Relaxed structures: NdLaTe6

In a sheet of NdLaTe6, every Te atom was replaced by S or Se. Each began in the structure of NdLaTe6, and the atoms and the in-plane lattice relaxed within its symmetry.

A sheet of NdLaTe6, spin-polarized, relaxed in r2SCAN+D3(BJ):
8
Lattice="-4.3878 0 0 0 -4.3878 0 0 0 22.318" pbc="T T F"
Te 0 -2.194 6.437
Te -2.194 0 6.437
Nd 0 0 9.027
Te -2.194 -2.194 9.892
Te 0 0 12.303
La -2.194 -2.194 13.253
Te 0 -2.194 15.88
Te -2.194 0 15.88

A sheet of NdLaS6, spin-polarized, unstable to distortion according to a learned potential, relaxed in PBEsol:
8
Lattice="-3.737 0 0 0 -3.737 0 0 0 21.0436" pbc="T T F"
S 0 -1.869 6.33
S -1.869 0 6.33
Nd 0 0 8.565
S -1.869 -1.869 9.343
S 0 0 11.473
La -1.869 -1.869 12.426
S 0 -1.869 14.767
S -1.869 0 14.767

A sheet of NdLaSe6, spin-polarized, relaxed in PBEsol:
8
Lattice="-3.9593 0 0 0 -3.9593 0 0 0 21.5791" pbc="T T F"
Se 0 -1.98 6.427
Se -1.98 0 6.427
Nd 0 0 8.783
Se -1.98 -1.98 9.577
Se 0 0 11.813
La -1.98 -1.98 12.743
Se 0 -1.98 15.181
Se -1.98 0 15.181

A sheet of NdLaSe6, spin-polarized, relaxed in r2SCAN+D3(BJ):
8
Lattice="-3.9918 0 0 0 -3.9918 0 0 0 21.5791" pbc="T T F"
Se 0 -1.996 6.321
Se -1.996 0 6.321
Nd 0 0 8.758
Se -1.996 -1.996 9.579
Se 0 0 11.848
La -1.996 -1.996 12.775
Se 0 -1.996 15.265
Se -1.996 0 15.265

A sheet of NdLaSe6, held on the lattice of NdLaTe6, spin-polarized, relaxed in PBEsol:
8
Lattice="-4.3474 0 0 0 -4.3474 0 0 0 22.318" pbc="T T F"
Se 0 -2.174 7.094
Se -2.174 0 7.094
Nd 0 0 9.308
Se -2.174 -2.174 9.945
Se 0 0 12.223
La -2.174 -2.174 12.947
Se 0 -2.174 15.248
Se -2.174 0 15.248
